Relaxed structures: Ta2N

A uniaxial stress strained Ta2N along [0001]. Positive strain is tensile. The atoms and the rest of the lattice relaxed, so that the only stress is the imposed one.

Ta2N (P-31m), -1.2% uniaxial strain along [0001], relaxed in PBE (VASP):
{"group": "P-31m", "cell": {"a": 5.337, "c": 4.902}, "sites": [["N", "1a", 0, 0, 0], ["N", "2d", "1/3", "2/3", 0.5], ["Ta", "6k", 0, 0.3328, 0.7528]]}

Ta2N (P-31m), +1.2% uniaxial strain along [0001], relaxed in PBE (VASP):
{"group": "P-31m", "cell": {"a": 5.295, "c": 5.021}, "sites": [["N", "1a", 0, 0, 0], ["N", "2d", "1/3", "2/3", 0.5], ["Ta", "6k", 0, 0.3335, 0.7532]]}

Ta2N (P-31m), +2.4% uniaxial strain along [0001], relaxed in PBE (VASP):
{"group": "P-31m", "cell": {"a": 5.276, "c": 5.08}, "sites": [["N", "1a", 0, 0, 0], ["N", "2d", "1/3", "2/3", 0.5], ["Ta", "6k", 0, 0.3338, 0.7533]]}

Ta2N (P-31m), +2.4% uniaxial strain along [0001], other dimensions held, relaxed in PBE (VASP):
{"group": "P-31m", "cell": {"a": 5.316, "c": 5.08}, "sites": [["N", "1a", 0, 0, 0], ["N", "2d", "1/3", "2/3", 0.5], ["Ta", "6k", 0, 0.3335, 0.7531]]}
